Crystal record: TiAlCo6 (P4/mmm)

TiAlCo6 was modelled from TiTaCo6 (P4/mmm; itself made from TiCo3 by substitution) by replacing Ta by Al.

The geometry is from PBE (VASP, 450 eV cutoff) under symmetry constraints. Values from the machine-learned potential MACE-MPA-0 follow a separate relaxation.

Computing times, on virtual CPUs of a shared server
Method | k-points | One run
PBE (VASP) | 10×10×5 | 3.4 min on 2 CPUs
MACE-MPA-0 | n/a | under 1 s on 1 CPU
One run is the wall time to compute the 8-atom cell from scratch, at fixed geometry with those k-points, plus any analysis of its bands, orbitals and charges, which differs between methods.

The density of states is a broadened average over interpolated bands, and can be 20% or more from the value at the Fermi level itself. Bulk TiAlCo6 was computed with parallel spins. At its relaxed geometry under PBE, the lower of two antiparallel starts ends about 25 meV per magnetic atom higher, and no other order was tried.

data_TiAlCo6
_symmetry_space_group_name_H-M 'P4/mmm'
_symmetry_Int_Tables_number 123
_cell_length_a 3.619
_cell_length_b 3.619
_cell_length_c 7.035
_cell_angle_alpha 90
_cell_angle_beta 90
_cell_angle_gamma 90
loop_
_atom_site_label
_atom_site_fract_x
_atom_site_fract_y
_atom_site_fract_z
Ti1 0 0 0.5
Co1 0 0.5 0.2446
Co2 0.5 0.5 0
Co3 0.5 0.5 0.5
Al1 0 0 0

Property | Method and value
Formation energy (eV/atom) | PBE gives −0.230, MACE-MPA-0 gives −0.238
Spin moment per atom (μB) | PBE gives 0.79
Volume per atom (Å³) | PBE gives 11.52, MACE-MPA-0 gives 11.58
Bulk modulus (GPa) | MACE-MPA-0 gives 172
Density of states at E_F (states/eV per atom) | PBE gives 1.30

It has no band gap in PBE, and the states at the Fermi level are mainly Co d.

At 0 K, MACE-MPA-0 finds no imaginary vibration in a supercell of 64 atoms.